Relaxed structures: CsYbS2

In CsYbS2, one S atom in 14 was replaced by As or Te. All runs used one cell of 28 atoms, in which the atoms and the lattice relaxed.

CsYbS2 (R-3m), relaxed in HSE06 (VASP):
{"group": "R-3m", "cell": {"a": 4.012, "c": 24.023}, "sites": [["Cs", "3a", 0, 0, 0], ["S", "6c", 0, 0, 0.2262], ["Yb", "3b", 0, 0, 0.5]]}

CsYbS2 (R-3m), relaxed in PBEsol (VASP):
{"group": "R-3m", "cell": {"a": 3.966, "c": 23.739}, "sites": [["Cs", "3a", 0, 0, 0], ["S", "6c", 0, 0, 0.227], ["Yb", "3b", 0, 0, 0.5]]}

CsYbS2 (R-3m), relaxed in r2SCAN (VASP):
{"group": "R-3m", "cell": {"a": 4.008, "c": 24.121}, "sites": [["Cs", "3a", 0, 0, 0], ["S", "6c", 0, 0, 0.2262], ["Yb", "3b", 0, 0, 0.5]]}

As substituting for S in CsYbS2 (R-3m), 1 in 14, spin-polarized, relaxed in HSE06 (VASP):
{"group": "R3", "cell": {"a": 10.704, "c": 23.96}, "sites": [["As", "3a", 0, 0, 0.085], ["Cs", "3a", 0, 0, 0.8581], ["Cs", "9b", 0.0462, 0.8084, 0.5234], ["Cs", "9b", 0.1377, 0.4205, 0.8574], ["S", "3a", 0, 0, 0.6304], ["S", "9b", 0.043, 0.8097, 0.7496], ["S", "9b", 0.0522, 0.8138, 0.2967], ["S", "9b", 0.1438, 0.4324, 0.0828], ["S", "9b", 0.1466, 0.4319, 0.6327], ["Yb", "3a", 0, 0, 0.3566], ["Yb", "9b", 0.05, 0.8006, 0.0238], ["Yb", "9b", 0.1411, 0.4301, 0.3569]]}

As substituting for S in CsYbS2 (R-3m), 1 in 14, spin-polarized, relaxed in PBEsol (VASP):
{"group": "R3", "cell": {"a": 10.552, "c": 23.753}, "sites": [["As", "3a", 0, 0, 0.088], ["Cs", "3a", 0, 0, 0.8572], ["Cs", "9b", 0.0453, 0.8072, 0.5231], ["Cs", "9b", 0.1357, 0.4194, 0.858], ["S", "3a", 0, 0, 0.6295], ["S", "9b", 0.0447, 0.81, 0.7502], ["S", "9b", 0.0506, 0.8122, 0.2963], ["S", "9b", 0.1432, 0.4314, 0.0834], ["S", "9b", 0.1455, 0.431, 0.6315], ["Yb", "3a", 0, 0, 0.3567], ["Yb", "9b", 0.0495, 0.8037, 0.0235], ["Yb", "9b", 0.1421, 0.4298, 0.3569]]}

As substituting for S in CsYbS2 (R-3m), 1 in 14, spin-polarized, relaxed in r2SCAN (VASP):
{"group": "R3", "cell": {"a": 10.692, "c": 24.058}, "sites": [["As", "3a", 0, 0, 0.9421], ["Cs", "3a", 0, 0, 0.7153], ["Cs", "9b", 0.0461, 0.8083, 0.3805], ["Cs", "9b", 0.1375, 0.4204, 0.7146], ["S", "3a", 0, 0, 0.4875], ["S", "9b", 0.0432, 0.8098, 0.6067], ["S", "9b", 0.0518, 0.8134, 0.1539], ["S", "9b", 0.1438, 0.4324, 0.9399], ["S", "9b", 0.1465, 0.4317, 0.4898], ["Yb", "3a", 0, 0, 0.2138], ["Yb", "9b", 0.0499, 0.8012, 0.881], ["Yb", "9b", 0.1414, 0.43, 0.2141]]}

Te substituting for S in CsYbS2 (R-3m), 1 in 14, relaxed in HSE06 (VASP):
{"group": "R3", "cell": {"a": 10.703, "c": 24.241}, "sites": [["Cs", "3a", 0, 0, 0.5718], ["Cs", "9b", 0.0519, 0.2575, 0.2338], ["Cs", "9b", 0.1382, 0.7081, 0.5735], ["S", "3a", 0, 0, 0.7989], ["S", "9b", 0.0445, 0.2346, 0.0138], ["S", "9b", 0.0505, 0.236, 0.4626], ["S", "9b", 0.1427, 0.7099, 0.3467], ["S", "9b", 0.1464, 0.7183, 0.7987], ["Te", "3a", 0, 0, 0.3339], ["Yb", "3a", 0, 0, 0.0723], ["Yb", "9b", 0.0439, 0.2355, 0.7388], ["Yb", "9b", 0.1341, 0.7172, 0.0731]]}

Te substituting for S in CsYbS2 (R-3m), 1 in 14, relaxed in PBEsol (VASP):
{"group": "R3", "cell": {"a": 10.579, "c": 23.951}, "sites": [["Cs", "3a", 0, 0, 0.8567], ["Cs", "9b", 0.0414, 0.8047, 0.5219], ["Cs", "9b", 0.1264, 0.4073, 0.8612], ["S", "3a", 0, 0, 0.6289], ["S", "9b", 0.0434, 0.8093, 0.7493], ["S", "9b", 0.0519, 0.8136, 0.2957], ["S", "9b", 0.1429, 0.432, 0.0823], ["S", "9b", 0.1484, 0.4309, 0.6321], ["Te", "3a", 0, 0, 0.0954], ["Yb", "3a", 0, 0, 0.3562], ["Yb", "9b", 0.0508, 0.801, 0.0221], ["Yb", "9b", 0.1418, 0.431, 0.3565]]}

Te substituting for S in CsYbS2 (R-3m), 1 in 14, relaxed in r2SCAN (VASP):
{"group": "R3", "cell": {"a": 10.696, "c": 24.341}, "sites": [["Cs", "3a", 0, 0, 0.8568], ["Cs", "9b", 0.0411, 0.8045, 0.5218], ["Cs", "9b", 0.1264, 0.4077, 0.8613], ["S", "3a", 0, 0, 0.6296], ["S", "9b", 0.0432, 0.8094, 0.7484], ["S", "9b", 0.0514, 0.813, 0.2966], ["S", "9b", 0.1431, 0.4322, 0.0813], ["S", "9b", 0.1482, 0.4307, 0.6328], ["Te", "3a", 0, 0, 0.0948], ["Yb", "3a", 0, 0, 0.3561], ["Yb", "9b", 0.0506, 0.8009, 0.0222], ["Yb", "9b", 0.1419, 0.4311, 0.3564]]}
